Relaxed structures: SrSn2Sb2

In SrSn2Sb2, a fraction x of the Sb atoms was replaced by As. Every composition used one cell of 10 atoms with 4 of these sites, and the atoms and the lattice relaxed.

SrSn2Sb2 (C2/m), relaxed in r2SCAN (our DFT code):
{"group": "C2/m", "cell": {"a": 7.778, "b": 4.509, "c": 9.702, "beta": 105.35}, "sites": [["Sb", "4i", 0.0906, 0.5, 0.7722], ["Sn", "4i", 0.206, 0, 0.6171], ["Sr", "2a", 0, 0, 0]]}

SrSn2Sb2 (C2/m), relaxed in PBEsol (our DFT code):
{"group": "C2/m", "cell": {"a": 7.696, "b": 4.483, "c": 9.474, "beta": 105.41}, "sites": [["Sb", "4i", 0.0903, 0.5, 0.7717], ["Sn", "4i", 0.2043, 0, 0.6131], ["Sr", "2a", 0, 0, 0]]}

SrSn2Sb2 (C2/m), relaxed in vdW-DF-cx (VASP):
{"group": "C2/m", "cell": {"a": 7.728, "b": 4.502, "c": 9.495, "beta": 105.45}, "sites": [["Sb", "4i", 0.0905, 0.5, 0.7725], ["Sn", "4i", 0.204, 0, 0.6123], ["Sr", "2a", 0, 0, 0]]}

SrSn2Sb2 (C2/m), relaxed in r2SCAN+rVV10 (our DFT code):
{"group": "C2/m", "cell": {"a": 7.741, "b": 4.489, "c": 9.597, "beta": 105.45}, "sites": [["Sb", "4i", 0.0904, 0.5, 0.7715], ["Sn", "4i", 0.2053, 0, 0.6149], ["Sr", "2a", 0, 0, 0]]}

SrSn2Sb2 (C2/m), relaxed in mBEEF (VASP):
{"group": "C2/m", "cell": {"a": 7.761, "b": 4.483, "c": 9.682, "beta": 105.58}, "sites": [["Sb", "4i", 0.0869, 0.5, 0.767], ["Sn", "4i", 0.2011, 0, 0.6126], ["Sr", "2a", 0, 0, 0]]}

SrSn2Sb2 (C2/m), relaxed in r2SCAN50 (our DFT code):
{"group": "C2/m", "cell": {"a": 7.709, "b": 4.454, "c": 9.695, "beta": 105.31}, "sites": [["Sb", "4i", 0.0902, 0.5, 0.7697], ["Sn", "4i", 0.2069, 0, 0.6189], ["Sr", "2a", 0, 0, 0]]}

SrSn2Sb2 (C2/m), relaxed in HSE06 (our DFT code):
{"group": "C2/m", "cell": {"a": 7.754, "b": 4.496, "c": 9.686, "beta": 105.32}, "sites": [["Sb", "4i", 0.0902, 0.5, 0.7706], ["Sn", "4i", 0.2057, 0, 0.6165], ["Sr", "2a", 0, 0, 0]]}

SrSn2Sb2 (C2/m), relaxed in optB88-vdW (CP2K):
{"group": "C2/m", "cell": {"a": 7.92, "b": 4.587, "c": 9.912, "beta": 105.29}, "sites": [["Sb", "4i", 0.094, 0.5, 0.7818], ["Sn", "4i", 0.2088, 0, 0.6247], ["Sr", "2a", 0, 0, 0]]}

Sr2Sn4Sb3As (Cm), relaxed in HSE06 (our DFT code):
{"group": "Cm", "cell": {"a": 18.706, "b": 4.427, "c": 7.663, "beta": 97.89}, "sites": [["As", "2a", 0.1121, 0.5, 0.2043], ["Sb", "2a", 0.1154, 0, 0.7052], ["Sb", "2a", 0.3856, 0.5, 0.2963], ["Sb", "2a", 0.3869, 0, 0.7936], ["Sn", "2a", 0.1861, 0, 0.3801], ["Sn", "2a", 0.1888, 0.5, 0.9142], ["Sn", "2a", 0.3063, 0.5, 0.6042], ["Sn", "2a", 0.3086, 0, 0.0995], ["Sr", "2a", 0.0038, 0.5, 0.4941], ["Sr", "2a", 0.0064, 0, 0.0085]]}

Sr2Sn4Sb3As (Cm), relaxed in optB88-vdW (CP2K):
{"group": "Cm", "cell": {"a": 19.174, "b": 4.519, "c": 7.809, "beta": 97.89}, "sites": [["As", "2a", 0.1061, 0.5, 0.2018], ["Sb", "2a", 0.1103, 0, 0.7036], ["Sb", "2a", 0.3908, 0.5, 0.2981], ["Sb", "2a", 0.3925, 0, 0.7959], ["Sn", "2a", 0.182, 0, 0.3786], ["Sn", "2a", 0.1851, 0.5, 0.9128], ["Sn", "2a", 0.3109, 0.5, 0.6057], ["Sn", "2a", 0.3124, 0, 0.1011], ["Sr", "2a", 0.0038, 0.5, 0.4935], ["Sr", "2a", 0.0061, 0, 0.0091]]}

SrSn2SbAs (C2/m), relaxed in PBEsol (our DFT code):
{"group": "C2/m", "cell": {"a": 18.138, "b": 4.353, "c": 7.511, "beta": 97.93}, "sites": [["As", "4i", 0.11, 0.5, 0.2046], ["Sb", "4i", 0.1146, 0, 0.7021], ["Sn", "4i", 0.1894, 0, 0.3768], ["Sn", "4i", 0.1898, 0.5, 0.9157], ["Sr", "2a", 0, 0, 0], ["Sr", "2d", 0, 0.5, 0.5]]}

SrSn2SbAs (C2/m), relaxed in vdW-DF-cx (VASP):
{"group": "C2/m", "cell": {"a": 18.168, "b": 4.371, "c": 7.547, "beta": 97.94}, "sites": [["As", "4i", 0.1095, 0.5, 0.2048], ["Sb", "4i", 0.1145, 0, 0.7018], ["Sn", "4i", 0.19, 0, 0.3767], ["Sn", "4i", 0.1901, 0.5, 0.9161], ["Sr", "2a", 0, 0, 0], ["Sr", "2d", 0, 0.5, 0.5]]}

SrSn2SbAs (C2/m), relaxed in r2SCAN+rVV10 (our DFT code):
{"group": "C2/m", "cell": {"a": 18.332, "b": 4.365, "c": 7.537, "beta": 97.83}, "sites": [["As", "4i", 0.1103, 0.5, 0.2039], ["Sb", "4i", 0.1146, 0, 0.7029], ["Sn", "4i", 0.1883, 0, 0.3772], ["Sn", "4i", 0.1896, 0.5, 0.9148], ["Sr", "2a", 0, 0, 0], ["Sr", "2d", 0, 0.5, 0.5]]}

SrSn2SbAs (C2/m), relaxed in r2SCAN50 (our DFT code):
{"group": "C2/m", "cell": {"a": 18.555, "b": 4.32, "c": 7.514, "beta": 97.5}, "sites": [["As", "4i", 0.1109, 0.5, 0.2041], ["Sb", "4i", 0.1157, 0, 0.7037], ["Sn", "4i", 0.1865, 0, 0.377], ["Sn", "4i", 0.1879, 0.5, 0.9138], ["Sr", "2a", 0, 0, 0], ["Sr", "2d", 0, 0.5, 0.5]]}

SrSn2SbAs (C2/m), relaxed in HSE06 (our DFT code):
{"group": "C2/m", "cell": {"a": 18.545, "b": 4.366, "c": 7.56, "beta": 97.68}, "sites": [["As", "4i", 0.1105, 0.5, 0.2041], ["Sb", "4i", 0.1151, 0, 0.7031], ["Sn", "4i", 0.1875, 0, 0.3763], ["Sn", "4i", 0.1886, 0.5, 0.9147], ["Sr", "2a", 0, 0, 0], ["Sr", "2d", 0, 0.5, 0.5]]}

SrSn2SbAs (C2/m), relaxed in optB88-vdW (CP2K):
{"group": "C2/m", "cell": {"a": 19.055, "b": 4.452, "c": 7.7, "beta": 97.6}, "sites": [["As", "4i", 0.1041, 0.5, 0.2014], ["Sb", "4i", 0.1102, 0, 0.7015], ["Sn", "4i", 0.1825, 0, 0.3745], ["Sn", "4i", 0.1849, 0.5, 0.913], ["Sr", "2a", 0, 0, 0], ["Sr", "2d", 0, 0.5, 0.5]]}

Sr2Sn4SbAs3 (Cm), relaxed in PBEsol (our DFT code):
{"group": "Cm", "cell": {"a": 17.96, "b": 4.283, "c": 7.406, "beta": 98.02}, "sites": [["As", "2a", 0.1102, 0.5, 0.2045], ["As", "2a", 0.1121, 0, 0.703], ["As", "2a", 0.39, 0, 0.7961], ["Sb", "2a", 0.3875, 0.5, 0.2971], ["Sn", "2a", 0.1852, 0.5, 0.8986], ["Sn", "2a", 0.187, 0, 0.393], ["Sn", "2a", 0.3079, 0, 0.0859], ["Sn", "2a", 0.3102, 0.5, 0.6185], ["Sr", "2a", 0.0029, 0, 0.995], ["Sr", "2a", 0.007, 0.5, 0.5083]]}

Sr2Sn4SbAs3 (Cm), relaxed in mBEEF (VASP):
{"group": "Cm", "cell": {"a": 18.324, "b": 4.302, "c": 7.449, "beta": 97.88}, "sites": [["As", "2a", 0.1124, 0.5, 0.2053], ["As", "2a", 0.386, 0.5, 0.2947], ["As", "2a", 0.3889, 0, 0.7957], ["Sb", "2a", 0.1134, 0, 0.7026], ["Sn", "2a", 0.1904, 0, 0.3852], ["Sn", "2a", 0.1908, 0.5, 0.9126], ["Sn", "2a", 0.3141, 0.5, 0.6097], ["Sn", "2a", 0.3143, 0, 0.0997], ["Sr", "2a", 0.4923, 0, 0.4899], ["Sr", "2a", 0.4974, 0.5, 0.0047]]}

Sr2Sn4SbAs3 (Cm), relaxed in HSE06 (our DFT code):
{"group": "Cm", "cell": {"a": 18.373, "b": 4.299, "c": 7.446, "beta": 97.81}, "sites": [["As", "2a", 0.1106, 0.5, 0.2039], ["As", "2a", 0.3876, 0.5, 0.2962], ["As", "2a", 0.3893, 0, 0.7953], ["Sb", "2a", 0.1132, 0, 0.7039], ["Sn", "2a", 0.1879, 0, 0.3811], ["Sn", "2a", 0.1905, 0.5, 0.9135], ["Sn", "2a", 0.3147, 0.5, 0.607], ["Sn", "2a", 0.3159, 0, 0.1022], ["Sr", "2a", 0.4933, 0, 0.4922], ["Sr", "2a", 0.497, 0.5, 0.0045]]}

Sr2Sn4SbAs3 (Cm), relaxed in optB88-vdW (CP2K):
{"group": "Cm", "cell": {"a": 18.883, "b": 4.382, "c": 7.58, "beta": 97.77}, "sites": [["As", "2a", 0.1053, 0.5, 0.2028], ["As", "2a", 0.107, 0, 0.7018], ["As", "2a", 0.3952, 0, 0.7983], ["Sb", "2a", 0.3915, 0.5, 0.2975], ["Sn", "2a", 0.1806, 0.5, 0.8962], ["Sn", "2a", 0.181, 0, 0.3918], ["Sn", "2a", 0.3136, 0, 0.0876], ["Sn", "2a", 0.3165, 0.5, 0.6206], ["Sr", "2a", 0.003, 0, 0.9953], ["Sr", "2a", 0.0063, 0.5, 0.5081]]}

SrSn2As2 (C2/m), relaxed in r2SCAN (our DFT code):
{"group": "C2/m", "cell": {"a": 7.339, "b": 4.246, "c": 9.314, "beta": 105.13}, "sites": [["As", "4i", 0.0932, 0.5, 0.7797], ["Sn", "4i", 0.2099, 0, 0.6286], ["Sr", "2a", 0, 0, 0]]}

SrSn2As2 (C2/m), relaxed in PBEsol (our DFT code):
{"group": "C2/m", "cell": {"a": 7.288, "b": 4.221, "c": 9.134, "beta": 105.29}, "sites": [["As", "4i", 0.0931, 0.5, 0.7799], ["Sn", "4i", 0.2089, 0, 0.6259], ["Sr", "2a", 0, 0, 0]]}

SrSn2As2 (C2/m), relaxed in vdW-DF-cx (VASP):
{"group": "C2/m", "cell": {"a": 7.321, "b": 4.239, "c": 9.164, "beta": 105.33}, "sites": [["As", "4i", 0.0933, 0.5, 0.7805], ["Sn", "4i", 0.2085, 0, 0.6252], ["Sr", "2a", 0, 0, 0]]}

SrSn2As2 (C2/m), relaxed in r2SCAN+rVV10 (our DFT code):
{"group": "C2/m", "cell": {"a": 7.309, "b": 4.23, "c": 9.215, "beta": 105.23}, "sites": [["As", "4i", 0.0929, 0.5, 0.779], ["Sn", "4i", 0.2092, 0, 0.6265], ["Sr", "2a", 0, 0, 0]]}

SrSn2As2 (C2/m), relaxed in mBEEF (VASP):
{"group": "C2/m", "cell": {"a": 7.349, "b": 4.235, "c": 9.281, "beta": 105.21}, "sites": [["As", "4i", 0.094, 0.5, 0.7765], ["Sn", "4i", 0.2125, 0, 0.6258], ["Sr", "2a", 0, 0, 0]]}

SrSn2As2 (C2/m), relaxed in r2SCAN50 (our DFT code):
{"group": "C2/m", "cell": {"a": 7.269, "b": 4.195, "c": 9.324, "beta": 105.04}, "sites": [["As", "4i", 0.0928, 0.5, 0.7772], ["Sn", "4i", 0.2106, 0, 0.6298], ["Sr", "2a", 0, 0, 0]]}

SrSn2As2 (C2/m), relaxed in HSE06 (our DFT code):
{"group": "C2/m", "cell": {"a": 7.327, "b": 4.235, "c": 9.338, "beta": 105.11}, "sites": [["As", "4i", 0.0929, 0.5, 0.7784], ["Sn", "4i", 0.2099, 0, 0.6286], ["Sr", "2a", 0, 0, 0]]}

SrSn2As2 (C2/m), relaxed in optB88-vdW (CP2K):
{"group": "C2/m", "cell": {"a": 7.456, "b": 4.313, "c": 9.599, "beta": 104.93}, "sites": [["As", "4i", 0.0963, 0.5, 0.789], ["Sn", "4i", 0.2125, 0, 0.6369], ["Sr", "2a", 0, 0, 0]]}
